Relaxed structures: HfRhPtAl

In HfRhPtAl, every Al atom was replaced by Mg, Si or Ga. Each began in the structure of HfRhPtAl, and the atoms and the lattice relaxed within its symmetry.

HfRhPtAl (I-4m2), relaxed in optB86b-vdW (VASP):
{"group": "I-4m2", "cell": {"a": 4.121, "c": 7.42}, "sites": [["Al", "2b", 0, 0, 0.5], ["Hf", "2a", 0, 0, 0], ["Pt", "2c", 0, 0.5, 0.25], ["Rh", "2d", 0, 0.5, 0.75]]}

HfRhPtAl (I-4m2), relaxed in vdW-DF3-opt1 (Quantum ESPRESSO):
{"group": "I-4m2", "cell": {"a": 4.109, "c": 7.397}, "sites": [["Al", "2b", 0, 0, 0.5], ["Hf", "2a", 0, 0, 0], ["Pt", "2c", 0, 0.5, 0.25], ["Rh", "2d", 0, 0.5, 0.75]]}

HfRhPtMg (I-4m2), relaxed in optB86b-vdW (VASP):
{"group": "I-4m2", "cell": {"a": 4.309, "c": 7.02}, "sites": [["Hf", "2a", 0, 0, 0], ["Mg", "2b", 0, 0, 0.5], ["Pt", "2c", 0, 0.5, 0.25], ["Rh", "2d", 0, 0.5, 0.75]]}

HfRhPtMg (I-4m2), relaxed in vdW-DF3-opt1 (Quantum ESPRESSO):
{"group": "I-4m2", "cell": {"a": 4.295, "c": 6.994}, "sites": [["Hf", "2a", 0, 0, 0], ["Mg", "2b", 0, 0, 0.5], ["Pt", "2c", 0, 0.5, 0.25], ["Rh", "2d", 0, 0.5, 0.75]]}

HfRhPtMg (I-4m2), relaxed in r2SCAN (our DFT code):
{"group": "I-4m2", "cell": {"a": 4.32, "c": 6.998}, "sites": [["Hf", "2a", 0, 0, 0], ["Mg", "2b", 0, 0, 0.5], ["Pt", "2c", 0, 0.5, 0.25], ["Rh", "2d", 0, 0.5, 0.75]]}

HfRhPtMg (I-4m2), relaxed in HSE06 (our DFT code):
{"group": "I-4m2", "cell": {"a": 4.307, "c": 7.022}, "sites": [["Hf", "2a", 0, 0, 0], ["Mg", "2b", 0, 0, 0.5], ["Pt", "2c", 0, 0.5, 0.25], ["Rh", "2d", 0, 0.5, 0.75]]}

HfRhPtSi (I-4m2), unstable to distortion according to a learned potential, relaxed in optB86b-vdW (VASP):
{"group": "I-4m2", "cell": {"a": 3.968, "c": 7.834}, "sites": [["Hf", "2a", 0, 0, 0], ["Pt", "2c", 0, 0.5, 0.25], ["Rh", "2d", 0, 0.5, 0.75], ["Si", "2b", 0, 0, 0.5]]}

HfRhPtSi (I-4m2), unstable to distortion according to a learned potential, relaxed in vdW-DF3-opt1 (Quantum ESPRESSO):
{"group": "I-4m2", "cell": {"a": 3.959, "c": 7.804}, "sites": [["Hf", "2a", 0, 0, 0], ["Pt", "2c", 0, 0.5, 0.25], ["Rh", "2d", 0, 0.5, 0.75], ["Si", "2b", 0, 0, 0.5]]}

HfRhPtSi (I-4m2), unstable to distortion according to a learned potential, relaxed in r2SCAN (our DFT code):
{"group": "I-4m2", "cell": {"a": 3.964, "c": 7.818}, "sites": [["Hf", "2a", 0, 0, 0], ["Pt", "2c", 0, 0.5, 0.25], ["Rh", "2d", 0, 0.5, 0.75], ["Si", "2b", 0, 0, 0.5]]}

HfRhPtSi (I-4m2), unstable to distortion according to a learned potential, relaxed in HSE06 (our DFT code):
{"group": "I-4m2", "cell": {"a": 3.955, "c": 7.819}, "sites": [["Hf", "2a", 0, 0, 0], ["Pt", "2c", 0, 0.5, 0.25], ["Rh", "2d", 0, 0.5, 0.75], ["Si", "2b", 0, 0, 0.5]]}

HfRhPtGa (I-4m2), relaxed in optB86b-vdW (VASP):
{"group": "I-4m2", "cell": {"a": 4.072, "c": 7.575}, "sites": [["Ga", "2b", 0, 0, 0.5], ["Hf", "2a", 0, 0, 0], ["Pt", "2c", 0, 0.5, 0.25], ["Rh", "2d", 0, 0.5, 0.75]]}

HfRhPtGa (I-4m2), relaxed in vdW-DF3-opt1 (Quantum ESPRESSO):
{"group": "I-4m2", "cell": {"a": 4.056, "c": 7.557}, "sites": [["Ga", "2b", 0, 0, 0.5], ["Hf", "2a", 0, 0, 0], ["Pt", "2c", 0, 0.5, 0.25], ["Rh", "2d", 0, 0.5, 0.75]]}

HfRhPtGa (I-4m2), relaxed in r2SCAN (our DFT code):
{"group": "I-4m2", "cell": {"a": 4.075, "c": 7.563}, "sites": [["Ga", "2b", 0, 0, 0.5], ["Hf", "2a", 0, 0, 0], ["Pt", "2c", 0, 0.5, 0.25], ["Rh", "2d", 0, 0.5, 0.75]]}

HfRhPtGa (I-4m2), relaxed in HSE06 (our DFT code):
{"group": "I-4m2", "cell": {"a": 4.084, "c": 7.517}, "sites": [["Ga", "2b", 0, 0, 0.5], ["Hf", "2a", 0, 0, 0], ["Pt", "2c", 0, 0.5, 0.25], ["Rh", "2d", 0, 0.5, 0.75]]}

HfRhPtSi (I-4m2), held on the lattice of HfRhPtAl, relaxed in PBEsol (our DFT code):
{"group": "I-4m2", "cell": {"a": 4.096, "c": 7.403}, "sites": [["Hf", "2a", 0, 0, 0], ["Pt", "2c", 0, 0.5, 0.25], ["Rh", "2d", 0, 0.5, 0.75], ["Si", "2b", 0, 0, 0.5]]}

HfRhPtSi (I-4m2), held on the lattice of HfRhPtAl, relaxed in optB86b-vdW (VASP):
{"group": "I-4m2", "cell": {"a": 4.121, "c": 7.42}, "sites": [["Hf", "2a", 0, 0, 0], ["Pt", "2c", 0, 0.5, 0.25], ["Rh", "2d", 0, 0.5, 0.75], ["Si", "2b", 0, 0, 0.5]]}

HfRhPtSi (I-4m2), held on the lattice of HfRhPtAl, relaxed in vdW-DF3-opt1 (Quantum ESPRESSO):
{"group": "I-4m2", "cell": {"a": 4.109, "c": 7.398}, "sites": [["Hf", "2a", 0, 0, 0], ["Pt", "2c", 0, 0.5, 0.25], ["Rh", "2d", 0, 0.5, 0.75], ["Si", "2b", 0, 0, 0.5]]}

HfRhPtSi (I-4m2), held on the lattice of HfRhPtAl, relaxed in r2SCAN (our DFT code):
{"group": "I-4m2", "cell": {"a": 4.123, "c": 7.408}, "sites": [["Hf", "2a", 0, 0, 0], ["Pt", "2c", 0, 0.5, 0.25], ["Rh", "2d", 0, 0.5, 0.75], ["Si", "2b", 0, 0, 0.5]]}

HfRhPtSi (I-4m2), held on the lattice of HfRhPtAl, relaxed in HSE06 (our DFT code):
{"group": "I-4m2", "cell": {"a": 4.119, "c": 7.397}, "sites": [["Hf", "2a", 0, 0, 0], ["Pt", "2c", 0, 0.5, 0.25], ["Rh", "2d", 0, 0.5, 0.75], ["Si", "2b", 0, 0, 0.5]]}
